Relaxed structures: TlIn4I5

One point defect at a time was put into TlIn4I5: In vacancy (site 1 of 2); In-on-I antisite (site 1 of 3); I vacancy (site 3 of 3). The perfect cell has 30 atoms. Its lattice was held, and the atoms relaxed.

TlIn4I5 (R-3m), relaxed in r2SCAN:
{"group": "R-3m", "cell": {"a": 4.945, "c": 60.525}, "sites": [["I", "3b", 0, 0, 0.5], ["I", "6c", 0, 0, 0.1004], ["I", "6c", 0, 0, 0.2993], ["In", "6c", 0, 0, 0.1998], ["In", "6c", 0, 0, 0.4005], ["Tl", "3a", 0, 0, 0]]}

A neutral In vacancy (site 1 of 2) in TlIn4I5 (R-3m), 30-atom cell, relaxed in r2SCAN:
29
Lattice="0 -8.5643 0 -7.4169 -4.2822 0 2.4723 -1.4274 -20.175" pbc="T T T"
I -0.002 -8.563 -18.085
I -4.907 -8.52 -18.092
I -2.492 -4.337 -18.092
In -4.927 -11.405 -16.052
In -0.004 -2.877 -16.052
In -2.444 -7.153 -16.042
I -4.943 -5.711 -14.15
I -2.454 -10.023 -13.966
I 0.036 -5.71 -13.966
In -4.92 -8.509 -11.958
In -2.508 -4.331 -11.958
In 0.086 -8.614 -11.939
I -4.971 -11.346 -10.071
I -0.076 -2.868 -10.071
I -2.319 -7.225 -10.028
In -2.505 -10.023 -8.093
In 0.011 -5.665 -8.093
I -0.184 -8.458 -6.19
I -4.934 -8.671 -6.124
I -2.375 -4.238 -6.124
In -4.977 -11.486 -4.207
In -2.565 -7.083 -4.232
In 0.042 -2.793 -4.207
I -2.504 -10 -2.189
I -0.008 -5.678 -2.189
I -4.948 -5.708 -1.974
Tl -0.04 -8.541 -0.061
Tl -4.947 -8.596 -0.037
Tl -2.446 -4.264 -0.037

A neutral In vacancy (site 1 of 2) in TlIn4I5 (R-3m), 30-atom cell, relaxed in PBEsol:
29
Lattice="0 -8.3531 0 -7.234 -4.1765 0 2.4113 -1.3922 -19.6875" pbc="T T T"
I -4.794 -8.322 -17.651
I -2.424 -4.217 -17.651
I -0.002 -8.352 -17.649
In -4.813 -11.114 -15.67
In -2.378 -6.98 -15.65
In -0.016 -2.804 -15.67
I -4.817 -5.572 -13.797
I -2.402 -9.763 -13.654
I 0.02 -5.568 -13.654
In 0.076 -8.397 -11.686
In -4.807 -8.283 -11.677
In -2.464 -4.225 -11.677
I -4.844 -11.078 -9.827
I -2.299 -7.026 -9.796
I -0.062 -2.795 -9.827
In -2.438 -9.776 -7.897
In 0.014 -5.53 -7.897
I -4.811 -8.435 -5.97
I -0.136 -8.275 -6.016
I -2.335 -4.146 -5.97
In -4.845 -11.216 -4.1
In -2.493 -6.914 -4.097
In 0.057 -2.726 -4.1
I -2.43 -9.749 -2.118
I -0.006 -5.551 -2.118
I -4.826 -5.567 -1.949
Tl -0.037 -8.331 -0.052
Tl -4.824 -8.388 -0.036
Tl -2.381 -4.158 -0.036

A neutral In-on-I antisite (site 1 of 3) in TlIn4I5 (R-3m), 30-atom cell, spin-polarized, relaxed in r2SCAN:
{"group": "C2/m", "cell": {"a": 8.564, "b": 14.834, "c": 20.376, "beta": 98.05}, "sites": [["I", "4h", 0, 0.1599, 0.5], ["I", "4i", 0.1216, 0, 0.3085], ["I", "4i", 0.1972, 0.5, 0.0988], ["I", "8j", 0.103, 0.3218, 0.3088], ["I", "8j", 0.2075, 0.1647, 0.1077], ["In", "2d", 0, 0.5, 0.5], ["In", "4i", 0.0842, 0.5, 0.7924], ["In", "4i", 0.2248, 0, 0.5895], ["In", "8j", 0.0998, 0.1665, 0.793], ["In", "8j", 0.1902, 0.3505, 0.59], ["Tl", "2a", 0, 0, 0], ["Tl", "4g", 0, 0.3306, 0]]}

A neutral In-on-I antisite (site 1 of 3) in TlIn4I5 (R-3m), 30-atom cell, spin-polarized, relaxed in PBEsol:
{"group": "C2/m", "cell": {"a": 8.353, "b": 14.468, "c": 19.883, "beta": 98.05}, "sites": [["I", "4h", 0, 0.1653, 0.5], ["I", "4i", 0.0966, 0, 0.3092], ["I", "4i", 0.1972, 0.5, 0.1037], ["I", "8j", 0.1074, 0.3266, 0.3088], ["I", "8j", 0.2046, 0.1648, 0.1059], ["In", "2d", 0, 0.5, 0.5], ["In", "4i", 0.0943, 0.5, 0.7903], ["In", "4i", 0.2212, 0, 0.5902], ["In", "8j", 0.0986, 0.1662, 0.7936], ["In", "8j", 0.1872, 0.3468, 0.5899], ["Tl", "2a", 0, 0, 0], ["Tl", "4g", 0, 0.3318, 0]]}

A neutral I vacancy (site 3 of 3) in TlIn4I5 (R-3m), 30-atom cell, relaxed in r2SCAN:
29
Lattice="0 -8.5643 0 -7.4169 -4.2822 0 2.4723 -1.4274 -20.175" pbc="T T T"
I -5.075 -8.661 -18.298
I 0.076 -8.608 -18.307
I -2.454 -4.12 -18.298
In -2.481 -7.132 -16.268
In -4.952 -11.416 -16.199
In -0.007 -2.85 -16.199
I -2.48 -9.902 -14.207
I -0.082 -5.748 -14.207
I -4.873 -5.751 -14.074
In -4.951 -8.577 -12.084
In 0.002 -8.565 -12.084
In -2.464 -4.27 -12.084
I -2.554 -7.09 -10.105
I -4.942 -11.54 -9.972
I 0.106 -2.796 -9.972
In -2.463 -9.992 -7.979
In 0.005 -5.717 -7.979
In -4.926 -5.72 -7.895
I -4.973 -8.785 -5.885
I -0.095 -8.509 -5.909
I -2.295 -4.147 -5.885
In -4.929 -11.696 -3.863
In -2.708 -7.001 -3.861
In 0.247 -2.73 -3.863
I -2.459 -9.953 -2.114
I -0.027 -5.74 -2.114
Tl -4.966 -8.38 -0.213
Tl -7.278 -4.363 -0.164
Tl -2.643 -4.356 -0.213

A neutral I vacancy (site 3 of 3) in TlIn4I5 (R-3m), 30-atom cell, relaxed in PBEsol:
29
Lattice="0 -8.3531 0 -7.234 -4.1765 0 2.4113 -1.3922 -19.6875" pbc="T T T"
I 0.082 -8.4 -17.862
I -4.936 -8.429 -17.843
I -2.402 -4.04 -17.843
In -2.429 -6.951 -15.918
In -4.833 -11.146 -15.783
In 0.002 -2.771 -15.783
I -2.417 -9.681 -13.839
I -4.763 -5.603 -13.761
I -0.058 -5.596 -13.839
In -4.836 -8.388 -11.791
In -0.003 -8.352 -11.792
In -2.388 -4.147 -11.791
I -4.817 -11.236 -9.752
I -2.487 -6.917 -9.816
I 0.088 -2.74 -9.752
In -2.401 -9.738 -7.822
In -0.001 -5.581 -7.822
In -4.797 -5.583 -7.641
I -4.837 -8.548 -5.755
I -0.119 -8.285 -5.76
I -2.249 -4.067 -5.755
In -4.809 -11.414 -3.763
In -2.661 -6.817 -3.766
In 0.246 -2.657 -3.763
I -2.401 -9.716 -2.074
I -0.021 -5.593 -2.074
Tl -4.842 -8.174 -0.21
Tl -7.084 -4.263 -0.184
Tl -2.577 -4.249 -0.21
